Crystal record: SrPbBiTaO6 (Amm2)

SrPbBiTaO6 was derived from Pb2SbTaO6 (Amm2; itself made from PbZrO3 by substitution) by replacing Sb by Bi, then making a 2 + 2 superlattice of Pb and Sr (100) planes (on the ordered crystal's own axes).

The geometry is from PBEsol (GPAW, 800 eV cutoff) under symmetry constraints. Single-point runs followed with the hybrid HSEsol (VASP).

Computing times, on virtual CPUs of a shared server
Method | k-points | One run
PBEsol (GPAW) | 5×5×1 | 6.9 min on 4 CPUs
r2SCAN (VASP) | 5×5×1 | not given
HSEsol (VASP) | 3×3×1 | not given
One run is the wall time to compute the 20-atom cell from scratch, at fixed geometry with those k-points, plus any analysis of its bands, orbitals and charges, which differs between methods.

A machine-learned potential finds that this structure, once disturbed, distorts and gains at least 17 meV per atom. The HSEsol k-mesh misses a band edge, which was reached by a step of 0.43 eV along the PBEsol bands. Spin-orbit coupling is left out of the properties listed below, though the crystal holds Bi and Pb.

The crystal is orthorhombic (Amm2). Its primitive cell in extended XYZ format, in Å:
20
Lattice="4.5107 -0.032 0 -0.1649 4.5078 0 0 0 16.2617" pbc="T T T"
O 2.333 4.131 0
O 2.209 4.262 8.131
O 0.285 2.022 0
O 0.151 2.142 8.131
O 2.479 1.941 6.362
O 2.604 1.819 14.469
O 2.502 4.416 4.114
O 2.502 4.416 12.147
O 0.005 1.844 4.114
O 0.005 1.844 12.147
O 2.604 1.819 1.793
O 2.479 1.941 9.899
Bi 2.193 2.218 4.033
Bi 2.193 2.218 12.229
Ta 2.111 2.298 0
Ta 1.998 2.408 8.131
Sr 4.204 0.266 6.042
Sr 4.204 0.266 10.219
Pb 4.197 0.272 14.024
Pb 4.197 0.272 2.238

Property | Method and value
Band gap (eV) | PBEsol gives 1.34, HSEsol gives 2.26
Formation energy (eV/atom) | PBEsol gives −2.049
Volume per atom (Å³) | PBEsol gives 16.53
Harmonic-mean electron mass (m_e) | PBEsol gives 0.610

In PBEsol the gap is indirect; the valence edge is mainly O p and Bi s. The machine-learned potential MACE-MPA-0 disagrees on the volume per atom, giving 17.73 Å³.

At 0 K, the machine-learned potential MACE-MPA-0 finds it unstable, with imaginary vibration at the zone centre (down to 61i cm⁻¹).